Relaxed structures: Ba3BPO3

In Ba3BPO3, one P atom in 6 was replaced by Si or Ge. All runs used one cell of 48 atoms, in which the atoms and the lattice relaxed.

Ba3BPO3 (P63/mmc), relaxed in r2SCAN+D3(BJ)-ATM:
{"group": "P6_3/mmc", "cell": {"a": 5.501, "c": 13.513}, "sites": [["B", "2c", "1/3", "2/3", 0.25], ["Ba", "2b", 0, 0, 0.25], ["Ba", "4f", "1/3", "2/3", 0.5981], ["O", "6h", 0.0424, 0.5212, 0.25], ["P", "2a", 0, 0, 0]]}

Si substituting for P in Ba3BPO3 (P63/mmc), 1 in 6, relaxed in r2SCAN:
{"group": "P-31m", "cell": {"a": 9.587, "c": 13.572}, "sites": [["B", "6k", 0, 0.3325, 0.7529], ["Ba", "2e", 0, 0, 0.25], ["Ba", "4h", "1/3", "2/3", 0.2485], ["Ba", "6k", 0, 0.3344, 0.098], ["Ba", "6k", 0, 0.3387, 0.3996], ["O", "6k", 0, 0.4773, 0.7533], ["O", "12l", 0.1449, 0.333, 0.7529], ["P", "1a", 0, 0, 0], ["P", "2c", "1/3", "2/3", 0], ["P", "2d", "1/3", "2/3", 0.5], ["Si", "1b", 0, 0, 0.5]]}

Si substituting for P in Ba3BPO3 (P63/mmc), 1 in 6, relaxed in PBEsol:
{"group": "P-31m", "cell": {"a": 9.505, "c": 13.307}, "sites": [["B", "6k", 0, 0.3324, 0.753], ["Ba", "2e", 0, 0, 0.2506], ["Ba", "4h", "1/3", "2/3", 0.2486], ["Ba", "6k", 0, 0.3344, 0.0968], ["Ba", "6k", 0, 0.3385, 0.4006], ["O", "6k", 0, 0.4789, 0.7534], ["O", "12l", 0.1466, 0.333, 0.753], ["P", "1a", 0, 0, 0], ["P", "2c", "1/3", "2/3", 0], ["P", "2d", "1/3", "2/3", 0.5], ["Si", "1b", 0, 0, 0.5]]}

Si substituting for P in Ba3BPO3 (P63/mmc), 1 in 6, relaxed in r2SCAN+D3(BJ)-ATM:
{"group": "P-31m", "cell": {"a": 9.564, "c": 13.464}, "sites": [["B", "6k", 0, 0.3324, 0.753], ["Ba", "2e", 0, 0, 0.2502], ["Ba", "4h", "1/3", "2/3", 0.2485], ["Ba", "6k", 0, 0.3343, 0.097], ["Ba", "6k", 0, 0.3387, 0.4004], ["O", "6k", 0, 0.4775, 0.7534], ["O", "12l", 0.1452, 0.3329, 0.753], ["P", "1a", 0, 0, 0], ["P", "2c", "1/3", "2/3", 0], ["P", "2d", "1/3", "2/3", 0.5], ["Si", "1b", 0, 0, 0.5]]}

Ge substituting for P in Ba3BPO3 (P63/mmc), 1 in 6, relaxed in r2SCAN:
{"group": "P-31m", "cell": {"a": 9.588, "c": 13.575}, "sites": [["B", "6k", 0, 0.3324, 0.753], ["Ba", "2e", 0, 0, 0.25], ["Ba", "4h", "1/3", "2/3", 0.2483], ["Ba", "6k", 0, 0.3343, 0.0979], ["Ba", "6k", 0, 0.3391, 0.3994], ["Ge", "1b", 0, 0, 0.5], ["O", "6k", 0, 0.4773, 0.7534], ["O", "12l", 0.1449, 0.3329, 0.753], ["P", "1a", 0, 0, 0], ["P", "2c", "1/3", "2/3", 0], ["P", "2d", "1/3", "2/3", 0.5]]}

Ge substituting for P in Ba3BPO3 (P63/mmc), 1 in 6, relaxed in PBEsol:
{"group": "P-31m", "cell": {"a": 9.506, "c": 13.316}, "sites": [["B", "6k", 0, 0.3324, 0.7532], ["Ba", "2e", 0, 0, 0.2503], ["Ba", "4h", "1/3", "2/3", 0.2484], ["Ba", "6k", 0, 0.3343, 0.0967], ["Ba", "6k", 0, 0.3391, 0.4002], ["Ge", "1b", 0, 0, 0.5], ["O", "6k", 0, 0.4788, 0.7537], ["O", "12l", 0.1466, 0.333, 0.7532], ["P", "1a", 0, 0, 0], ["P", "2c", "1/3", "2/3", 0], ["P", "2d", "1/3", "2/3", 0.5]]}

Ge substituting for P in Ba3BPO3 (P63/mmc), 1 in 6, relaxed in r2SCAN+D3(BJ)-ATM:
{"group": "P-31m", "cell": {"a": 9.565, "c": 13.468}, "sites": [["B", "6k", 0, 0.3324, 0.7531], ["Ba", "2e", 0, 0, 0.2501], ["Ba", "4h", "1/3", "2/3", 0.2483], ["Ba", "6k", 0, 0.3343, 0.0969], ["Ba", "6k", 0, 0.3391, 0.4001], ["Ge", "1b", 0, 0, 0.5], ["O", "6k", 0, 0.4775, 0.7535], ["O", "12l", 0.1452, 0.3329, 0.7531], ["P", "1a", 0, 0, 0], ["P", "2c", "1/3", "2/3", 0], ["P", "2d", "1/3", "2/3", 0.5]]}
